Relaxed structures: HfTiGe2O8

In HfTiGe2O8, a fraction x of the Ti atoms was replaced by Zr. Every composition used one cell of 24 atoms with 2 of these sites, and the atoms and the lattice relaxed.

Hf2ZrTiGe4O16 (Pmm2), relaxed in PBEsol (Quantum ESPRESSO):
{"group": "Pmm2", "cell": {"a": 6.482, "b": 6.529, "c": 6.107}, "sites": [["Ge", "1a", 0, 0, 0.7563], ["Ge", "1b", 0, 0.5, 0.5087], ["Ge", "1c", 0.5, 0, 0.9983], ["Ge", "1d", 0.5, 0.5, 0.2559], ["Hf", "1b", 0, 0.5, 0.9982], ["Hf", "1c", 0.5, 0, 0.5004], ["O", "2e", 0.3027, 0, 0.7659], ["O", "2e", 0.3113, 0, 0.2262], ["O", "2f", 0.1954, 0.5, 0.2695], ["O", "2f", 0.2003, 0.5, 0.7317], ["O", "2g", 0, 0.1919, 0.979], ["O", "2g", 0, 0.1965, 0.5208], ["O", "2h", 0.5, 0.3108, 0.0068], ["O", "2h", 0.5, 0.313, 0.4918], ["Ti", "1d", 0.5, 0.5, 0.7478], ["Zr", "1a", 0, 0, 0.2513]]}

Hf2ZrTiGe4O16 (Pmm2), relaxed in r2SCAN (VASP):
{"group": "Pmm2", "cell": {"a": 6.48, "b": 6.517, "c": 6.099}, "sites": [["Ge", "1a", 0, 0, 0.7558], ["Ge", "1b", 0, 0.5, 0.5083], ["Ge", "1c", 0.5, 0, 0.9984], ["Ge", "1d", 0.5, 0.5, 0.2554], ["Hf", "1b", 0, 0.5, 0.9984], ["Hf", "1c", 0.5, 0, 0.5007], ["O", "2e", 0.3028, 0, 0.7662], ["O", "2e", 0.3119, 0, 0.2266], ["O", "2f", 0.1955, 0.5, 0.2694], ["O", "2f", 0.1998, 0.5, 0.7318], ["O", "2g", 0, 0.1924, 0.9777], ["O", "2g", 0, 0.1973, 0.5219], ["O", "2h", 0.5, 0.3099, 0.008], ["O", "2h", 0.5, 0.3125, 0.4904], ["Ti", "1d", 0.5, 0.5, 0.7478], ["Zr", "1a", 0, 0, 0.2511]]}

HfZrGe2O8 (Imm2), relaxed in HSE06 (VASP):
{"group": "Imm2", "cell": {"a": 6.535, "b": 6.559, "c": 6.143}, "sites": [["Ge", "2a", 0, 0, 0.7549], ["Ge", "2b", 0, 0.5, 0.0052], ["Hf", "2b", 0, 0.5, 0.4994], ["O", "4c", 0.1913, 0, 0.9763], ["O", "4c", 0.1942, 0, 0.5214], ["O", "4d", 0, 0.3072, 0.7689], ["O", "4d", 0, 0.3101, 0.2287], ["Zr", "2a", 0, 0, 0.2499]]}

HfZrGe2O8 (Imm2), relaxed in PBEsol (Quantum ESPRESSO):
{"group": "Imm2", "cell": {"a": 6.55, "b": 6.566, "c": 6.178}, "sites": [["Ge", "2a", 0, 0, 0.7555], ["Ge", "2b", 0, 0.5, 0.0053], ["Hf", "2b", 0, 0.5, 0.4995], ["O", "4c", 0.1912, 0, 0.9776], ["O", "4c", 0.1944, 0, 0.5201], ["O", "4d", 0, 0.3064, 0.7681], ["O", "4d", 0, 0.3095, 0.229], ["Zr", "2a", 0, 0, 0.2502]]}

HfZrGe2O8 (Imm2), relaxed in r2SCAN (VASP):
{"group": "Imm2", "cell": {"a": 6.538, "b": 6.566, "c": 6.17}, "sites": [["Ge", "2a", 0, 0, 0.755], ["Ge", "2b", 0, 0.5, 0.0054], ["Hf", "2b", 0, 0.5, 0.4996], ["O", "4c", 0.1917, 0, 0.9764], ["O", "4c", 0.1951, 0, 0.5212], ["O", "4d", 0, 0.3065, 0.7682], ["O", "4d", 0, 0.3101, 0.2292], ["Zr", "2a", 0, 0, 0.2501]]}
